Crystal record: Sr2Pt3Zn6 (P-62m)

The starting structure is a calculated one from the Alexandria database (agm003349512).

How was it computed?
We optimised the atoms and lattice with plane-wave r2SCAN in our DFT code, keeping the symmetry. For comparison we relaxed it with PBEsol (our DFT code) and the machine-learned potential PET-OMat-S.

Computing times, on virtual CPUs of a shared AMD EPYC server
Method | k-points | One run
r2SCAN (our DFT code) | 5×5×8 | 71 s on 1 CPU
r2SCAN (VASP) | 5×5×8 | not given
PBEsol (our DFT code) | 5×5×8 | 42 s on 1 CPU
r2SCAN+SOC (our DFT code) | 5×5×8 | 96 s on 2 CPUs
HSE06 (our DFT code) | 5×5×8 | 67 s on 8 CPUs
PET-OMat-S | n/a | under 1 s on 1 CPU
One run is the wall time to compute the 11-atom cell from scratch, at fixed geometry with those k-points, plus any analysis of its bands, orbitals and charges, which differs between methods.

The density of states is a broadened average over interpolated bands, and can be 20% or more from the value at the Fermi level itself.

Where are the atoms?
The crystal is hexagonal (P-62m). Its primitive cell in POSCAR format:
Sr2Pt3Zn6
1.0
7.7644 0 0
-3.8822 6.7242 0
0 0 4.1425
Zn Sr Pt
6 2 3
Direct
0 0.8116 0
0.8116 0 0
0.1884 0.1884 0
0 0.2896 0.5
0.2896 0 0.5
0.7104 0.7104 0.5
0.6667 0.3333 0
0.3333 0.6667 0
0 0.6259 0.5
0.6259 0 0.5
0.3741 0.3741 0.5

What does the calculation predict?
Property | r2SCAN | PBEsol | PET-OMat-S
Formation energy (eV/atom) | −0.555 | −0.462 | −0.525
Volume per atom (Å³) | 19.66 | 19.16 | 20.41
Bulk modulus (GPa) | n/a | 72 | 59
Density of states within 0.4 eV of E_F (states/eV per atom) | 0.36 | 0.38 | n/a
Shear modulus (GPa) | n/a | 25 | 22
Debye temperature from elasticity (K) | n/a | 206 | 198
Highest phonon at Γ (cm⁻¹) | n/a | 217 | 200

It has no band gap in r2SCAN. It has none in HSE06 either.

What is known of its stability?
At 0 K, PBEsol finds no imaginary vibration at the zone centre.